Relaxed structures: AuCu5Ga2

In AuCu5Ga2, every Ga atom was replaced by Al, In or Sn. Each began in the structure of AuCu5Ga2, and the atoms and the lattice relaxed within its symmetry.

AuCu5Ga2 (I4/mmm), relaxed in optPBE-vdW (VASP):
{"group": "I4/mmm", "cell": {"a": 5.484, "c": 7.365}, "sites": [["Au", "2a", 0, 0, 0], ["Cu", "2b", 0, 0, 0.5], ["Cu", "8f", 0.25, 0.25, 0.25], ["Ga", "4c", 0, 0.5, 0]]}

AuCu5Ga2 (I4/mmm), relaxed in PBEsol+D3(BJ) (VASP):
{"group": "I4/mmm", "cell": {"a": 5.266, "c": 7.154}, "sites": [["Au", "2a", 0, 0, 0], ["Cu", "2b", 0, 0, 0.5], ["Cu", "8f", 0.25, 0.25, 0.25], ["Ga", "4c", 0, 0.5, 0]]}

AuCu5Ga2 (I4/mmm), relaxed in r2SCAN+SOC (our DFT code):
{"group": "I4/mmm", "cell": {"a": 5.357, "c": 7.268}, "sites": [["Au", "2a", 0, 0, 0], ["Cu", "2b", 0, 0, 0.5], ["Cu", "8f", 0.25, 0.25, 0.25], ["Ga", "4c", 0, 0.5, 0]]}

AuCu5Al2 (I4/mmm), relaxed in PBEsol (our DFT code):
{"group": "I4/mmm", "cell": {"a": 5.272, "c": 7.381}, "sites": [["Al", "4c", 0, 0.5, 0], ["Au", "2a", 0, 0, 0], ["Cu", "2b", 0, 0, 0.5], ["Cu", "8f", 0.25, 0.25, 0.25]]}

AuCu5Al2 (I4/mmm), relaxed in optPBE-vdW (VASP):
{"group": "I4/mmm", "cell": {"a": 5.341, "c": 7.63}, "sites": [["Al", "4c", 0, 0.5, 0], ["Au", "2a", 0, 0, 0], ["Cu", "2b", 0, 0, 0.5], ["Cu", "8f", 0.25, 0.25, 0.25]]}

AuCu5Al2 (I4/mmm), relaxed in PBEsol+D3(BJ) (VASP):
{"group": "I4/mmm", "cell": {"a": 5.212, "c": 7.264}, "sites": [["Al", "4c", 0, 0.5, 0], ["Au", "2a", 0, 0, 0], ["Cu", "2b", 0, 0, 0.5], ["Cu", "8f", 0.25, 0.25, 0.25]]}

AuCu5Al2 (I4/mmm), relaxed in r2SCAN+SOC (our DFT code):
{"group": "I4/mmm", "cell": {"a": 5.292, "c": 7.388}, "sites": [["Al", "4c", 0, 0.5, 0], ["Au", "2a", 0, 0, 0], ["Cu", "2b", 0, 0, 0.5], ["Cu", "8f", 0.25, 0.25, 0.25]]}

AuCu5In2 (I4/mmm), unstable to distortion according to a learned potential, relaxed in r2SCAN (our DFT code):
{"group": "I4/mmm", "cell": {"a": 5.652, "c": 7.344}, "sites": [["Au", "2a", 0, 0, 0], ["Cu", "2b", 0, 0, 0.5], ["Cu", "8f", 0.25, 0.25, 0.25], ["In", "4c", 0, 0.5, 0]]}

AuCu5In2 (I4/mmm), unstable to distortion according to a learned potential, relaxed in PBEsol (our DFT code):
{"group": "I4/mmm", "cell": {"a": 5.615, "c": 7.315}, "sites": [["Au", "2a", 0, 0, 0], ["Cu", "2b", 0, 0, 0.5], ["Cu", "8f", 0.25, 0.25, 0.25], ["In", "4c", 0, 0.5, 0]]}

AuCu5In2 (I4/mmm), unstable to distortion according to a learned potential, relaxed in optPBE-vdW (VASP):
{"group": "I4/mmm", "cell": {"a": 5.753, "c": 7.495}, "sites": [["Au", "2a", 0, 0, 0], ["Cu", "2b", 0, 0, 0.5], ["Cu", "8f", 0.25, 0.25, 0.25], ["In", "4c", 0, 0.5, 0]]}

AuCu5In2 (I4/mmm), unstable to distortion according to a learned potential, relaxed in PBEsol+D3(BJ) (VASP):
{"group": "I4/mmm", "cell": {"a": 5.546, "c": 7.2}, "sites": [["Au", "2a", 0, 0, 0], ["Cu", "2b", 0, 0, 0.5], ["Cu", "8f", 0.25, 0.25, 0.25], ["In", "4c", 0, 0.5, 0]]}

AuCu5In2 (I4/mmm), unstable to distortion according to a learned potential, relaxed in r2SCAN+SOC (our DFT code):
{"group": "I4/mmm", "cell": {"a": 5.644, "c": 7.349}, "sites": [["Au", "2a", 0, 0, 0], ["Cu", "2b", 0, 0, 0.5], ["Cu", "8f", 0.25, 0.25, 0.25], ["In", "4c", 0, 0.5, 0]]}

AuCu5Sn2 (I4/mmm), relaxed in PBEsol (our DFT code):
{"group": "I4/mmm", "cell": {"a": 5.605, "c": 7.491}, "sites": [["Au", "2a", 0, 0, 0], ["Cu", "2b", 0, 0, 0.5], ["Cu", "8f", 0.25, 0.25, 0.25], ["Sn", "4c", 0, 0.5, 0]]}

AuCu5Sn2 (I4/mmm), relaxed in optPBE-vdW (VASP):
{"group": "I4/mmm", "cell": {"a": 5.745, "c": 7.691}, "sites": [["Au", "2a", 0, 0, 0], ["Cu", "2b", 0, 0, 0.5], ["Cu", "8f", 0.25, 0.25, 0.25], ["Sn", "4c", 0, 0.5, 0]]}

AuCu5Sn2 (I4/mmm), relaxed in PBEsol+D3(BJ) (VASP):
{"group": "I4/mmm", "cell": {"a": 5.537, "c": 7.366}, "sites": [["Au", "2a", 0, 0, 0], ["Cu", "2b", 0, 0, 0.5], ["Cu", "8f", 0.25, 0.25, 0.25], ["Sn", "4c", 0, 0.5, 0]]}

AuCu5Sn2 (I4/mmm), relaxed in r2SCAN+SOC (our DFT code):
{"group": "I4/mmm", "cell": {"a": 5.624, "c": 7.551}, "sites": [["Au", "2a", 0, 0, 0], ["Cu", "2b", 0, 0, 0.5], ["Cu", "8f", 0.25, 0.25, 0.25], ["Sn", "4c", 0, 0.5, 0]]}

AuCu5Sn2 (I4/mmm), held on the lattice of AuCu5Ga2, relaxed in r2SCAN (our DFT code):
{"group": "I4/mmm", "cell": {"a": 5.363, "c": 7.268}, "sites": [["Au", "2a", 0, 0, 0], ["Cu", "2b", 0, 0, 0.5], ["Cu", "8f", 0.25, 0.25, 0.25], ["Sn", "4c", 0, 0.5, 0]]}

AuCu5Sn2 (I4/mmm), held on the lattice of AuCu5Ga2, relaxed in PBEsol (our DFT code):
{"group": "I4/mmm", "cell": {"a": 5.334, "c": 7.252}, "sites": [["Au", "2a", 0, 0, 0], ["Cu", "2b", 0, 0, 0.5], ["Cu", "8f", 0.25, 0.25, 0.25], ["Sn", "4c", 0, 0.5, 0]]}

AuCu5Sn2 (I4/mmm), held on the lattice of AuCu5Ga2, relaxed in optPBE-vdW (VASP):
{"group": "I4/mmm", "cell": {"a": 5.484, "c": 7.371}, "sites": [["Au", "2a", 0, 0, 0], ["Cu", "2b", 0, 0, 0.5], ["Cu", "8f", 0.25, 0.25, 0.25], ["Sn", "4c", 0, 0.5, 0]]}

AuCu5Sn2 (I4/mmm), held on the lattice of AuCu5Ga2, relaxed in PBEsol+D3(BJ) (VASP):
{"group": "I4/mmm", "cell": {"a": 5.266, "c": 7.154}, "sites": [["Au", "2a", 0, 0, 0], ["Cu", "2b", 0, 0, 0.5], ["Cu", "8f", 0.25, 0.25, 0.25], ["Sn", "4c", 0, 0.5, 0]]}

AuCu5Sn2 (I4/mmm), held on the lattice of AuCu5Ga2, relaxed in r2SCAN+SOC (our DFT code):
{"group": "I4/mmm", "cell": {"a": 5.357, "c": 7.267}, "sites": [["Au", "2a", 0, 0, 0], ["Cu", "2b", 0, 0, 0.5], ["Cu", "8f", 0.25, 0.25, 0.25], ["Sn", "4c", 0, 0.5, 0]]}
